ZnCu3S4 (P-43m)

ZnCu3S4 was built from ZnS (F-43m) by replacing 75% of the Zn by Cu in an ordered pattern.

Structure relaxed by PBEsol in the program VASP. Relaxed separately: the hybrid HSE06 (VASP) and the machine-learned potential PET-OMAD-S.

Computing times, on virtual CPUs of a shared Intel Xeon server
Method | k-points | One run
PBEsol (VASP) | 6×6×6 | not given
M11-L (VASP) | 6×6×6 | not given
HSE06 (VASP) | 6×6×6 | not given
RPA@r2SCAN (VASP) | n/a | not given
PET-OMAD-S | n/a | under 1 s on 1 CPU
PBEsol+DMFT (w2dynamics) | 10×10×10 | 9.2 min on 8 CPUs
One run is the wall time to compute the 8-atom cell from scratch, at fixed geometry with those k-points, plus any analysis of its bands, orbitals and charges, which differs between methods. HSE06 (VASP) takes its exact exchange from every second k-point along each axis. The RPA's time for a cell covers about twenty starts of its program, on the primitive cell and several k-meshes, which count as one run. DMFT's k-points and times are for primitive cells, which can have fewer atoms, and one run covers its bands and all the iterations of its loop.

PBEsol: This metal's shear constants change too much with the k-mesh or smearing to give. The formation energy's elemental references include the S8 molecule. HSE06 tends to make a metal's bands too wide and its moments too large, so a GGA is often nearer to measurement. The density of states is a broadened average over interpolated bands, and can be 20% or more from the value at the Fermi level itself.

{"space_group": "P-43m (No. 215)", "abc_angstrom": [5.188, 5.188, 5.188], "angles": [90, 90, 90], "sites": [["S", "4e", 0.2442, 0.2442, 0.2442], ["Cu", "3d", 0, 0, 0.5], ["Zn", "1b", 0.5, 0.5, 0.5]]}

Property | Method and value
Formation energy (eV/atom) | PBEsol gives −0.335, HSE06 gives −0.243, PET-OMAD-S gives −0.337
Volume per atom (Å³) | PBEsol gives 17.45, HSE06 gives 18.08, PET-OMAD-S gives 17.42
Bulk modulus (GPa) | PBEsol gives 91, PET-OMAD-S gives 88
Density of states within 0.4 eV of E_F (states/eV per atom) | PBEsol gives 0.66, HSE06 gives 0.56

It has no band gap in PBEsol, and the states at the Fermi level are mainly Cu d and S p. It has none in HSE06 either. Dynamical mean-field theory (PBEsol+DMFT in w2dynamics; U = 9.4 eV and J = 0.98 eV on Cu d; a static U of 3 eV on S p) describes the paramagnet at 600 K. Such results depend on U and J, and some true Mott insulators stay metals. The paramagnet is a Fermi liquid. It has a mass enhancement of 1.0 and no large unscreened d moment.

At 0 K, PBEsol finds no imaginary vibration at the zone centre. The RPA's numerical error is about 5 meV per atom in a crystal with a clear gap and 15 in one without, or at times three times that, so it doesn't resolve smaller differences. In RPA@r2SCAN (VASP), at the PBEsol geometry and so with some strain energy, this crystal's formation energy from the elements is −0.402 eV/atom, and its energy of mixing from ZnS and CuS in the F-43m structure is 49.3 meV/atom.